Relaxed structures: Y3NiSn5

Films of Y3NiSn5 with (10-10) faces were cut to different thicknesses. Each has the bulk's composition, and bare surfaces. Indices refer to the conventional cell of the ordered crystal (P-62m). The in-plane lattice was held at the bulk's, and all atoms relaxed.

Y3NiSn5 (P-62m), relaxed in PBEsol:
{"group": "P-62m", "cell": {"a": 7.668, "c": 4.176}, "sites": [["Ni", "1a", 0, 0, 0], ["Sn", "2d", "1/3", "2/3", 0.5], ["Sn", "3g", 0, 0.2341, 0.5], ["Y", "3f", 0, 0.6258, 0]]}

Y3NiSn5 (P-62m), relaxed in r2SCAN+rVV10:
{"group": "P-62m", "cell": {"a": 7.709, "c": 4.209}, "sites": [["Ni", "1a", 0, 0, 0], ["Sn", "2d", "1/3", "2/3", 0.5], ["Sn", "3g", 0, 0.2329, 0.5], ["Y", "3f", 0, 0.6252, 0]]}

The (10-10) surface of Y3NiSn5 (P-62m), 6.6 Å film, relaxed in r2SCAN:
9
Lattice="4.2287 0 0 0 7.7471 0 0 0 17.9703" pbc="T T F"
Y 0 5.327 6.707
Sn 2.114 7.677 6.65
Sn 2.114 2.982 7.448
Y 0 0.935 8.985
Ni 0 3.777 8.985
Sn 2.114 5.925 8.985
Sn 2.114 2.982 10.523
Y 0 5.327 11.264
Sn 2.114 7.677 11.32

The (10-10) surface of Y3NiSn5 (P-62m), 6.6 Å film, relaxed in PBEsol:
9
Lattice="4.1761 0 0 0 7.6681 0 0 0 17.9703" pbc="T T F"
Y 0 5.269 6.707
Sn 2.088 7.6 6.662
Sn 2.088 2.941 7.458
Y 0 0.923 8.985
Ni 0 3.789 8.985
Sn 2.088 5.842 8.985
Sn 2.088 2.941 10.513
Y 0 5.269 11.263
Sn 2.088 7.6 11.308

The (10-10) surface of Y3NiSn5 (P-62m), 6.6 Å film, relaxed in r2SCAN+rVV10:
9
Lattice="4.2093 0 0 0 7.7088 0 0 0 17.9703" pbc="T T F"
Y 0 5.295 6.694
Sn 2.105 7.642 6.655
Sn 2.105 2.964 7.448
Y 0 0.931 8.985
Ni 0 3.78 8.985
Sn 2.105 5.885 8.985
Sn 2.105 2.964 10.522
Y 0 5.295 11.276
Sn 2.105 7.642 11.316

The (10-10) surface of Y3NiSn5 (P-62m), 13.3 Å film, relaxed in r2SCAN:
18
Lattice="4.2287 0 0 0 7.7471 0 0 0 24.6112" pbc="T T F"
Y 0 5.336 6.622
Sn 2.114 7.643 6.657
Sn 2.114 2.988 7.213
Y 0 0.962 8.856
Ni 0 3.89 8.912
Sn 2.114 5.768 8.975
Sn 2.114 2.982 10.318
Sn 2.114 0.002 11.219
Y 0 5.291 11.467
Y 0 1.417 13.144
Sn 2.114 3.876 13.392
Sn 2.114 6.856 14.293
Sn 2.114 1.895 15.636
Ni 0 0.017 15.699
Y 0 4.835 15.755
Sn 2.114 6.862 17.399
Y 0 1.462 17.989
Sn 2.114 3.769 17.954

The (10-10) surface of Y3NiSn5 (P-62m), 13.3 Å film, relaxed in PBEsol:
18
Lattice="4.1761 0 0 0 7.6681 0 0 0 24.6112" pbc="T T F"
Y 0 5.284 6.675
Sn 2.088 7.588 6.706
Sn 2.088 2.948 7.267
Y 0 0.937 8.924
Ni 0 3.831 8.929
Sn 2.088 5.712 9.008
Sn 2.088 2.95 10.379
Sn 2.088 0.002 11.242
Y 0 5.255 11.475
Y 0 1.421 13.137
Sn 2.088 3.836 13.369
Sn 2.088 6.784 14.233
Sn 2.088 1.878 15.603
Y 0 4.771 15.687
Ni 0 7.665 15.682
Sn 2.088 6.782 17.345
Y 0 1.45 17.936
Sn 2.088 3.754 17.906

The (10-10) surface of Y3NiSn5 (P-62m), 13.3 Å film, relaxed in r2SCAN+rVV10:
18
Lattice="4.2093 0 0 0 7.7088 0 0 0 24.6112" pbc="T T F"
Y 0 5.308 6.635
Sn 2.105 7.617 6.675
Sn 2.105 2.968 7.235
Y 0 0.948 8.887
Ni 0 3.862 8.922
Sn 2.105 5.742 8.988
Sn 2.105 2.97 10.34
Sn 2.105 0.002 11.23
Y 0 5.273 11.472
Y 0 1.419 13.139
Sn 2.105 3.857 13.381
Sn 2.105 6.824 14.271
Sn 2.105 1.887 15.624
Ni 0 0.008 15.69
Y 0 4.802 15.724
Sn 2.105 6.822 17.376
Sn 2.105 3.763 17.936
Y 0 1.454 17.976

The (10-10) surface of Y3NiSn5 (P-62m), 19.9 Å film, relaxed in r2SCAN:
27
Lattice="4.2287 0 0 0 7.7471 0 0 0 31.252" pbc="T T F"
Sn 2.114 0.125 6.62
Y 0 5.562 6.585
Sn 2.114 3.195 7.134
Y 0 1.173 8.843
Ni 0 4.108 8.856
Sn 2.114 5.983 8.971
Sn 2.114 3.183 10.219
Sn 2.114 0.192 11.168
Y 0 5.348 11.497
Y 0 1.17 13.252
Sn 2.114 3.552 13.302
Sn 2.114 6.437 14.068
Sn 2.114 1.453 15.626
Y 0 4.348 15.626
Ni 0 7.109 15.626
Sn 2.114 6.437 17.184
Sn 2.114 3.552 17.95
Y 0 1.17 18
Y 0 5.348 19.755
Sn 2.114 0.192 20.084
Sn 2.114 3.183 21.033
Sn 2.114 5.983 22.281
Y 0 1.173 22.409
Ni 0 4.108 22.396
Sn 2.114 3.195 24.118
Sn 2.114 0.125 24.632
Y 0 5.562 24.668

The (10-10) surface of Y3NiSn5 (P-62m), 19.9 Å film, relaxed in PBEsol:
27
Lattice="4.1761 0 0 0 7.6681 0 0 0 31.252" pbc="T T F"
Sn 2.088 0.098 6.709
Y 0 5.463 6.672
Sn 2.088 3.109 7.226
Y 0 1.097 8.943
Ni 0 4.007 8.907
Sn 2.088 5.872 9.034
Sn 2.088 3.1 10.319
Sn 2.088 0.145 11.233
Y 0 5.285 11.531
Y 0 1.233 13.248
Sn 2.088 3.575 13.346
Sn 2.088 6.456 14.061
Sn 2.088 1.512 15.626
Y 0 4.42 15.626
Ni 0 7.205 15.626
Sn 2.088 6.456 17.191
Sn 2.088 3.575 17.906
Y 0 1.233 18.004
Y 0 5.285 19.721
Sn 2.088 0.145 20.019
Sn 2.088 3.1 20.933
Sn 2.088 5.872 22.218
Y 0 1.097 22.309
Ni 0 4.007 22.345
Sn 2.088 3.109 24.026
Sn 2.088 0.098 24.543
Y 0 5.463 24.58

The (10-10) surface of Y3NiSn5 (P-62m), 19.9 Å film, relaxed in r2SCAN+rVV10:
27
Lattice="4.2093 0 0 0 7.7088 0 0 0 31.252" pbc="T T F"
Y 0 5.527 6.615
Sn 2.105 0.128 6.657
Sn 2.105 3.167 7.175
Y 0 1.151 8.888
Ni 0 4.08 8.888
Sn 2.105 5.947 9.001
Sn 2.105 3.16 10.259
Sn 2.105 0.182 11.194
Y 0 5.325 11.524
Y 0 1.18 13.258
Sn 2.105 3.544 13.317
Sn 2.105 6.419 14.07
Sn 2.105 1.451 15.626
Y 0 4.337 15.626
Ni 0 7.095 15.626
Sn 2.105 6.419 17.182
Sn 2.105 3.544 17.935
Y 0 1.18 17.994
Y 0 5.325 19.728
Sn 2.105 0.182 20.058
Sn 2.105 3.16 20.993
Sn 2.105 5.947 22.251
Y 0 1.151 22.364
Ni 0 4.08 22.364
Sn 2.105 3.167 24.077
Sn 2.105 0.128 24.595
Y 0 5.527 24.637
